Relaxed structures: SrHN

Films of SrHN with (010) faces were cut to different thicknesses. Each has the bulk's composition, and bare surfaces. The in-plane lattice was held at the bulk's, and all atoms relaxed.

SrHN (Pnma), relaxed in PBEsol:
{"group": "Pnma", "cell": {"a": 7.462, "b": 3.897, "c": 5.577}, "sites": [["H", "4c", 0.0162, 0.25, 0.6019], ["N", "4c", 0.1121, 0.25, 0.7377], ["Sr", "4c", 0.1488, 0.25, 0.1861]]}

The (010) surface of SrHN (Pnma), 3.9 Å film, relaxed in PBEsol:
12
Lattice="5.5765 0 0 0 7.4619 0 0 0 14.9485" pbc="T T F"
H 4.182 0.366 5.833
H 4.182 4.097 5.833
N 4.182 0.963 6.684
N 4.182 4.694 6.684
Sr 1.394 0.995 6.788
Sr 1.394 4.725 6.788
Sr 4.182 2.736 8.16
Sr 4.182 6.467 8.16
N 1.394 2.768 8.264
N 1.394 6.499 8.264
H 1.394 3.365 9.116
H 1.394 7.096 9.116

The (010) surface of SrHN (Pnma), 3.9 Å film, relaxed in r2SCAN:
12
Lattice="5.5938 0 0 0 7.534 0 0 0 14.9485" pbc="T T F"
H 4.195 0.379 5.836
H 4.195 4.146 5.836
N 4.195 0.976 6.675
N 4.195 4.743 6.675
Sr 1.398 1.002 6.783
Sr 1.398 4.769 6.783
Sr 4.195 2.765 8.165
Sr 4.195 6.532 8.165
N 1.398 2.791 8.274
N 1.398 6.558 8.274
H 1.398 3.388 9.113
H 1.398 7.155 9.113

The (010) surface of SrHN (Pnma), 5.8 Å film, relaxed in PBEsol:
18
Lattice="5.5765 0 0 0 7.4619 0 0 0 16.8969" pbc="T T F"
H 3.935 0.224 5.92
H 4.43 3.955 5.92
N 3.819 0.907 6.7
Sr 1.214 1.036 6.662
N 4.546 4.638 6.7
Sr 1.575 4.767 6.662
Sr 3.964 2.635 8.448
N 1.433 2.869 8.448
H 0.552 3.424 8.448
Sr 4.4 6.366 8.448
N 1.355 6.6 8.448
H 2.236 7.155 8.448
N 3.819 0.907 10.197
Sr 1.214 1.036 10.235
N 4.546 4.638 10.197
Sr 1.575 4.767 10.235
H 3.935 0.224 10.977
H 4.43 3.955 10.977

The (010) surface of SrHN (Pnma), 5.8 Å film, relaxed in r2SCAN:
18
Lattice="5.5938 0 0 0 7.534 0 0 0 16.8969" pbc="T T F"
H 3.978 0.238 5.912
H 4.412 4.005 5.912
Sr 1.211 1.033 6.643
Sr 1.586 4.8 6.643
N 3.894 0.929 6.676
N 4.497 4.696 6.676
Sr 3.987 2.66 8.448
N 1.43 2.884 8.448
H 0.569 3.443 8.448
Sr 4.404 6.427 8.448
N 1.367 6.651 8.448
H 2.228 7.21 8.448
N 3.894 0.929 10.221
N 4.497 4.696 10.221
Sr 1.211 1.033 10.254
Sr 1.586 4.8 10.254
H 3.978 0.238 10.985
H 4.412 4.005 10.985

The (010) surface of SrHN (Pnma), 7.8 Å film, relaxed in PBEsol:
24
Lattice="5.5765 0 0 0 7.4619 0 0 0 18.8454" pbc="T T F"
H 4.184 3.66 5.797
H 4.181 7.391 5.797
N 4.181 0.628 6.569
Sr 1.393 0.654 6.629
Sr 1.395 4.385 6.629
N 4.184 4.359 6.569
Sr 4.182 2.361 8.125
Sr 4.183 6.092 8.125
N 1.394 2.406 8.18
N 1.394 6.137 8.18
H 1.39 3.209 8.843
H 1.398 6.94 8.843
H 4.178 0.522 10.002
H 4.187 4.253 10.002
N 4.182 1.325 10.665
Sr 1.394 1.37 10.721
Sr 1.395 5.101 10.721
N 4.183 5.056 10.665
Sr 4.182 3.077 12.217
Sr 4.183 6.808 12.217
N 1.393 3.103 12.276
N 1.396 6.834 12.276
H 1.396 0.071 13.049
H 1.393 3.802 13.049

The (010) surface of SrHN (Pnma), 7.8 Å film, relaxed in r2SCAN:
24
Lattice="5.5938 0 0 0 7.534 0 0 0 18.8454" pbc="T T F"
H 4.198 3.722 5.784
H 4.192 7.489 5.784
N 4.193 0.649 6.547
N 4.198 4.416 6.547
Sr 1.397 0.672 6.609
Sr 1.4 4.439 6.609
Sr 4.194 2.397 8.119
Sr 4.197 6.164 8.119
N 1.398 2.441 8.178
N 1.399 6.208 8.178
H 1.388 3.232 8.839
H 1.409 6.999 8.839
H 4.185 0.535 10.006
H 4.206 4.302 10.006
N 4.195 1.326 10.667
Sr 1.397 1.37 10.726
Sr 1.4 5.137 10.726
N 4.196 5.093 10.667
Sr 4.194 3.095 12.236
Sr 4.197 6.862 12.236
N 1.396 3.118 12.298
N 1.401 6.885 12.298
H 1.401 0.045 13.061
H 1.395 3.812 13.061

The (010) surface of SrHN (Pnma), 9.7 Å film, relaxed in PBEsol:
30
Lattice="5.5765 0 0 0 7.4619 0 0 0 20.7939" pbc="T T F"
H 3.881 0.195 5.96
H 4.483 3.926 5.96
N 3.819 0.892 6.733
Sr 1.14 1.068 6.687
N 4.546 4.623 6.733
Sr 1.648 4.799 6.687
H 0.524 3.471 8.283
H 2.264 7.202 8.283
Sr 3.892 2.629 8.396
N 1.386 2.897 8.396
Sr 4.473 6.36 8.396
N 1.402 6.628 8.396
H 3.488 0.17 10.397
N 4.231 0.899 10.397
Sr 1.105 1.081 10.397
H 4.876 3.901 10.397
N 4.134 4.63 10.397
Sr 1.683 4.812 10.397
Sr 3.892 2.629 12.398
N 1.386 2.897 12.398
Sr 4.473 6.36 12.398
N 1.402 6.628 12.398
H 0.524 3.471 12.511
H 2.264 7.202 12.511
N 3.819 0.892 14.061
Sr 1.14 1.068 14.107
N 4.546 4.623 14.061
Sr 1.648 4.799 14.107
H 3.881 0.195 14.834
H 4.483 3.926 14.834
